Relaxed structures: WV2ReS8

Shear strain was applied to WV2ReS8 between [1-100] and [0001]. The strain is the decrease of the right angle between them, in hundredths of a radian. Only the atoms relaxed in the strained cells.

WV2ReS8 (P-6m2), +1.5% shear strain between [1-100] and [0001], spin-polarized, relaxed in PBE+D3(BJ) (GPAW):
{"group": "Cm", "cell": {"a": 5.455, "b": 3.149, "c": 23.253, "beta": 90.86}, "sites": [["Re", "2a", 0.1666, 0.5, 0.5], ["S", "2a", 0.161, 0.5, 0.1908], ["S", "2a", 0.1666, 0.5, 0.6822], ["S", "2a", 0.1682, 0.5, 0.3178], ["S", "2a", 0.1739, 0.5, 0.8092], ["S", "2a", 0.3278, 0, 0.9323], ["S", "2a", 0.3292, 0, 0.4334], ["S", "2a", 0.3361, 0, 0.0678], ["S", "2a", 0.3373, 0, 0.5666], ["V", "2a", 0.3312, 0, 0.254], ["V", "2a", 0.337, 0, 0.746], ["W", "2a", 0.1653, 0.5, 0]]}

WV2ReS8 (P-6m2), +3% shear strain between [1-100] and [0001], spin-polarized, relaxed in PBE+D3(BJ) (GPAW):
{"group": "Cm", "cell": {"a": 5.456, "b": 3.149, "c": 23.255, "beta": 91.72}, "sites": [["Re", "2a", 0.166, 0.5, 0.5], ["S", "2a", 0.1563, 0.5, 0.1908], ["S", "2a", 0.1689, 0.5, 0.6821], ["S", "2a", 0.1709, 0.5, 0.3178], ["S", "2a", 0.1836, 0.5, 0.8091], ["S", "2a", 0.3193, 0, 0.9323], ["S", "2a", 0.3245, 0, 0.4334], ["S", "2a", 0.3359, 0, 0.0678], ["S", "2a", 0.3407, 0, 0.5666], ["V", "2a", 0.3301, 0, 0.254], ["V", "2a", 0.343, 0, 0.7459], ["W", "2a", 0.1609, 0.5, 0.0001]]}
